Computed properties of K2NaTaNb2O9 (Pm)

K2NaTaNb2O9 was modelled from K3TaNb2O9 (Pm; itself made from KNbO3 by substitution) by replacing 33.3% of the K by Na in an ordered pattern.

Method
The geometry is from r2SCAN (VASP, 520 eV cutoff) under symmetry constraints. Single-point runs followed with the hybrid HSE06@PBE (GPAW). Values from PBEsol (VASP) follow a separate relaxation.

Computing times, on virtual CPUs of a shared server
Method | k-points | One run
r2SCAN (VASP) | 6×5×5 | not given
r2SCAN (GPAW) | 6×5×5 | 16 min on 8 CPUs
PBEsol (VASP) | 6×5×5 | not given
revTPSS (VASP) | 6×5×5 | not given
HSE06@PBE (GPAW) | 4×3×3 | 9.2 min on 8 CPUs
One run is the wall time to compute the 15-atom cell from scratch, at fixed geometry with those k-points, plus any analysis of its bands, orbitals and charges, which differs between methods.

Structure
The crystal is monoclinic (Pm). Its primitive cell in POSCAR format:
K2NaTaNb2O9
1.0
0 -3.9604 0
-2.7486 0 8.5185
-2.939 0 -8.446
O Na K Nb Ta
9 1 2 2 1
Direct
0.5 0.681 0.3555
0 0.3509 0.1923
0 0.8488 0.6858
0.5 0.0228 0.0272
0 0.6816 0.8496
0 0.1856 0.3547
0.5 0.3506 0.6835
0 0.0133 0.5155
0 0.5114 0.018
0.5 0.4591 0.4664
0.5 0.831 0.1683
0.5 0.1682 0.8387
0 0.9848 0.9887
0 0.3209 0.6574
0 0.6553 0.3287

Ta has 6 O at 1.90 to 2.13 Å; Nb has 6 O at 1.88 to 2.13 Å.

Properties
Method | Band gap (eV) | Formation energy (eV/atom) | Volume per atom (Å³) | Harmonic-mean electron mass (m_e)
r2SCAN | 2.48 | −2.850 | 12.74 | 0.508
HSE06@PBE | 3.92 | n/a | n/a | n/a
PBEsol | 1.95 | −2.665 | 12.62 | 0.448

In r2SCAN the gap is indirect; the valence edge is mainly O p; the conduction edge is mainly Nb d and Ta d.

Stability
At 0 K, the machine-learned potential MACE-MPA-0+D3(BJ) finds it unstable, with imaginary vibration at the zone centre (down to 64i cm⁻¹).